Trigonal KRbPt2O3 from first principles

KRbPt2O3 was built from Rb2Sn2O3 (R-3m) by replacing 50% of the Rb by K in an ordered pattern, then replacing Sn by Pt.

How was it computed?
We optimised the atoms and lattice with plane-wave PBEsol in VASP, keeping the symmetry. For comparison we relaxed it with the machine-learned potential CHGNet 0.3.0.

Computing times, on virtual CPUs of a shared server
Method | k-points | One run
PBEsol (VASP) | 8×8×8 | 4 min on 2 CPUs
CHGNet 0.3.0 | n/a | under 1 s on 1 CPU
One run is the wall time to compute the 7-atom cell from scratch, at fixed geometry with those k-points, plus any analysis of its bands, orbitals and charges, which differs between methods.

An atom moved by 1.0 Å as the cell relaxed, so its bonds may not be those that it was built with. A machine-learned potential finds that this structure, once disturbed, distorts and gains at least 325 meV per atom. Spin-orbit coupling is left out of the properties listed below, though the crystal holds Pt.

Where are the atoms?
data_KRbPt2O3
_symmetry_space_group_name_H-M 'R-3m'
_symmetry_Int_Tables_number 166
_cell_length_a 6.635
_cell_length_b 6.635
_cell_length_c 16.802
_cell_angle_alpha 90
_cell_angle_beta 90
_cell_angle_gamma 120
loop_
_atom_site_label
_atom_site_fract_x
_atom_site_fract_y
_atom_site_fract_z
O1 0 0.5 0.5
K1 0 0 0.5
Rb1 0 0 0
Pt1 0 0 0.1828

What does the calculation predict?
Band gap (eV): PBEsol gives 0.02
Formation energy (eV/atom): PBEsol gives −0.297
Volume per atom (Å³): PBEsol gives 30.50, CHGNet 0.3.0 gives 30.05

The PBEsol gap is so narrow that the bands may be crossed or inverted.

What is known of its stability?
At 0 K, CHGNet 0.3.0 finds almost no stiffness against one strain.